Relaxed structures: YAuCu4

Biaxial strain was applied to YAuCu4 in the (001) plane. Positive strain is tensile. The atoms and the rest of the lattice relaxed, so that the only stress is the imposed one.

YAuCu4 (F-43m), +1.5% biaxial strain in the (001) plane, relaxed in PBE (VASP):
{"group": "I-4m2", "cell": {"a": 5.13, "c": 7.028}, "sites": [["Au", "2d", 0, 0.5, 0.75], ["Cu", "8i", 0, 0.2498, 0.3773], ["Y", "2a", 0, 0, 0]]}

YAuCu4 (F-43m), +3% biaxial strain in the (001) plane, relaxed in PBE (VASP):
{"group": "I-4m2", "cell": {"a": 5.205, "c": 6.923}, "sites": [["Au", "2d", 0, 0.5, 0.75], ["Cu", "8i", 0, 0.2517, 0.3789], ["Y", "2a", 0, 0, 0]]}

YAuCu4 (F-43m), +4.5% biaxial strain in the (001) plane, relaxed in PBE (VASP):
{"group": "I-4m2", "cell": {"a": 5.281, "c": 6.822}, "sites": [["Au", "2d", 0, 0.5, 0.75], ["Cu", "8i", 0, 0.2542, 0.381], ["Y", "2a", 0, 0, 0]]}

YAuCu4 (F-43m), +4.5% biaxial strain in the (001) plane, other dimensions held, relaxed in PBE (VASP):
{"group": "I-4m2", "cell": {"a": 5.281, "c": 7.147}, "sites": [["Au", "2d", 0, 0.5, 0.75], ["Cu", "8i", 0, 0.251, 0.3784], ["Y", "2a", 0, 0, 0]]}
